Computed properties of RuCo2Ni (Imm2)

The starting structure is that of Co (P6_3/mmc), with 1/4 of the Co replaced by Ru and 1/4 of the Co replaced by Ni in one ordered arrangement.

Method
The geometry is from PBEsol (VASP, 500 eV cutoff) under symmetry constraints. Single-point runs followed with SCAN (VASP). Values from the machine-learned potential PET-OMat-S follow a separate relaxation.

Computing times, on virtual CPUs of a shared server
Method | k-points | Work | Runs | Total CPU time
PBEsol (VASP) | 16×16×16 | 5 cells of 4 atoms, relaxed | 46 | 9.8 h
SCAN (VASP) | 16×16×16 | 2 cells of 4 atoms, fixed geometry | 10 | 4.3 h
PET-OMat-S | n/a | 5 cells of 4 atoms, relaxed, some with phonons and elastic constants | 170 | 1.6 min
This crystal was computed as one of a series. A total includes any relaxation, mostly from another method's geometry, and further runs for band edges, spin states, other properties or references, whose cells and meshes can differ.

The Fermi velocity is from interpolated bands, which at times puts it 10 to 20% too low. The density of states is a broadened average over interpolated bands, and can be 20% or more from the value at the Fermi level itself. Bulk RuCo2Ni was computed with parallel spins. At its relaxed geometry under PBEsol, one antiparallel start ends about 40 meV per magnetic atom higher, and no other order was tried.

Structure
The crystal is orthorhombic (Imm2). Its primitive cell in POSCAR format:
RuCo2Ni
1.0
-2.5274 0 0
0 0 -4.3738
1.2637 -4.0316 -2.1869
Co Ni Ru
2 1 1
Direct
0.2508 0.415 0.5016
0.7492 0.9167 0.4984
0 0.3352 0
0.5 0.8331 0

Properties
Property | Method and value
Formation energy (eV/atom) | PBEsol gives 0.123, PET-OMat-S gives 0.122
Spin moment per atom (μB) | PBEsol gives 0.80, SCAN gives 1.21
Volume per atom (Å³) | PBEsol gives 11.14, PET-OMat-S gives 11.63
Bulk modulus (GPa) | PET-OMat-S gives 180
Density of states at E_F (states/eV per atom) | PBEsol gives 1.45, SCAN gives 0.89
Mean Fermi velocity (10⁵ m/s) | PBEsol gives 2.2, SCAN gives 3.1

It has no band gap in PBEsol, and the states at the Fermi level are mainly Co d, Ru d and Ni d.

Stability
At 0 K, PET-OMat-S finds no imaginary vibration in a supercell of 64 atoms. In PBEsol it is unstable against its elements.